Relaxed structures: Ga2AlAs2Sb

In Ga2AlAs2Sb, one As atom in 8 (next to 3 Al and 1 Ga) was replaced by Si, Se or Te. All runs used one cell of 24 atoms, in which the atoms and the lattice relaxed.

Ga2AlAs2Sb (P3m1), relaxed in r2SCAN (VASP):
{"group": "P3m1", "cell": {"a": 4.125, "c": 10.086}, "sites": [["Al", "1b", "1/3", "2/3", 0.3322], ["As", "1b", "1/3", "2/3", 0.5762], ["As", "1c", "2/3", "1/3", 0.2574], ["Ga", "1a", 0, 0, 0.6542], ["Ga", "1c", "2/3", "1/3", 0.0138], ["Sb", "1a", 0, 0, 0.9163]]}

Si substituting for As (next to 3 Al and 1 Ga) in Ga2AlAs2Sb (P3m1), 1 in 8, relaxed in r2SCAN (VASP):
{"group": "P3m1", "cell": {"a": 8.201, "c": 10.171}, "sites": [["Al", "1b", "1/3", "2/3", 0.6694], ["Al", "3d", 0.3272, 0.1636, 0.6693], ["As", "1b", "1/3", "2/3", 0.4268], ["As", "3d", 0.3355, 0.1677, 0.4255], ["As", "3d", 0.5006, 0.0011, 0.7414], ["Ga", "1a", 0, 0, 0.9725], ["Ga", "1c", "2/3", "1/3", 0.345], ["Ga", "3d", 0.0019, 0.5009, 0.9808], ["Ga", "3d", 0.1666, 0.3331, 0.349], ["Sb", "1c", "2/3", "1/3", 0.0839], ["Sb", "3d", 0.1654, 0.3309, 0.0878], ["Si", "1a", 0, 0, 0.7411]]}

Si substituting for As (next to 3 Al and 1 Ga) in Ga2AlAs2Sb (P3m1), 1 in 8, relaxed in PBEsol (VASP):
{"group": "P3m1", "cell": {"a": 8.187, "c": 10.153}, "sites": [["Al", "1b", "1/3", "2/3", 0.6693], ["Al", "3d", 0.3271, 0.1636, 0.6694], ["As", "1b", "1/3", "2/3", 0.4262], ["As", "3d", 0.3357, 0.1679, 0.4251], ["As", "3d", 0.5007, 0.0013, 0.7415], ["Ga", "1a", 0, 0, 0.9724], ["Ga", "1c", "2/3", "1/3", 0.3445], ["Ga", "3d", 0.0023, 0.5011, 0.981], ["Ga", "3d", 0.1665, 0.333, 0.349], ["Sb", "1c", "2/3", "1/3", 0.084], ["Sb", "3d", 0.1652, 0.3304, 0.0883], ["Si", "1a", 0, 0, 0.7408]]}

Se substituting for As (next to 3 Al and 1 Ga) in Ga2AlAs2Sb (P3m1), 1 in 8, relaxed in r2SCAN (VASP):
{"group": "P3m1", "cell": {"a": 8.303, "c": 10.113}, "sites": [["Al", "1b", "1/3", "2/3", 0.6638], ["Al", "3d", 0.3444, 0.1722, 0.6632], ["As", "1b", "1/3", "2/3", 0.4215], ["As", "3d", 0.0014, 0.5007, 0.7428], ["As", "3d", 0.3321, 0.1661, 0.422], ["Ga", "1a", 0, 0, 0.9977], ["Ga", "1c", "2/3", "1/3", 0.3504], ["Ga", "3d", 0.1669, 0.3338, 0.3477], ["Ga", "3d", 0.5013, 0.0026, 0.987], ["Sb", "1c", "2/3", "1/3", 0.0868], ["Sb", "3d", 0.1684, 0.3369, 0.0838], ["Se", "1a", 0, 0, 0.7403]]}

Se substituting for As (next to 3 Al and 1 Ga) in Ga2AlAs2Sb (P3m1), 1 in 8, relaxed in PBEsol (VASP):
{"group": "P3m1", "cell": {"a": 8.295, "c": 10.081}, "sites": [["Al", "1b", "1/3", "2/3", 0.6644], ["Al", "3d", 0.3442, 0.1721, 0.6636], ["As", "1b", "1/3", "2/3", 0.4206], ["As", "3d", 0.0017, 0.5009, 0.7431], ["As", "3d", 0.3318, 0.1659, 0.421], ["Ga", "1a", 0, 0, 0.9976], ["Ga", "1c", "2/3", "1/3", 0.3507], ["Ga", "3d", 0.1669, 0.3338, 0.3475], ["Ga", "3d", 0.5013, 0.0026, 0.9872], ["Sb", "1c", "2/3", "1/3", 0.0872], ["Sb", "3d", 0.1685, 0.3371, 0.0838], ["Se", "1a", 0, 0, 0.741]]}

Te substituting for As (next to 3 Al and 1 Ga) in Ga2AlAs2Sb (P3m1), 1 in 8, relaxed in r2SCAN (VASP):
{"group": "P3m1", "cell": {"a": 8.345, "c": 10.178}, "sites": [["Al", "1b", "1/3", "2/3", 0.6663], ["Al", "3d", 0.3604, 0.1802, 0.6574], ["As", "1b", "1/3", "2/3", 0.4257], ["As", "3d", 0.0019, 0.5009, 0.7426], ["As", "3d", 0.3344, 0.1672, 0.4184], ["Ga", "1a", 0, 0, 0.0133], ["Ga", "1c", "2/3", "1/3", 0.3442], ["Ga", "3d", 0.1683, 0.3366, 0.3497], ["Ga", "3d", 0.501, 0.0021, 0.9862], ["Sb", "1c", "2/3", "1/3", 0.0828], ["Sb", "3d", 0.1704, 0.3408, 0.087], ["Te", "1a", 0, 0, 0.7438]]}

Te substituting for As (next to 3 Al and 1 Ga) in Ga2AlAs2Sb (P3m1), 1 in 8, relaxed in PBEsol (VASP):
{"group": "P3m1", "cell": {"a": 8.343, "c": 10.134}, "sites": [["Al", "1b", "1/3", "2/3", 0.6663], ["Al", "3d", 0.3597, 0.1798, 0.6585], ["As", "1b", "1/3", "2/3", 0.4242], ["As", "3d", 0.0025, 0.5013, 0.7429], ["As", "3d", 0.3341, 0.167, 0.4176], ["Ga", "1a", 0, 0, 0.0133], ["Ga", "1c", "2/3", "1/3", 0.3451], ["Ga", "3d", 0.1681, 0.3362, 0.3491], ["Ga", "3d", 0.5013, 0.0025, 0.9864], ["Sb", "1c", "2/3", "1/3", 0.0834], ["Sb", "3d", 0.1705, 0.341, 0.0865], ["Te", "1a", 0, 0, 0.7446]]}
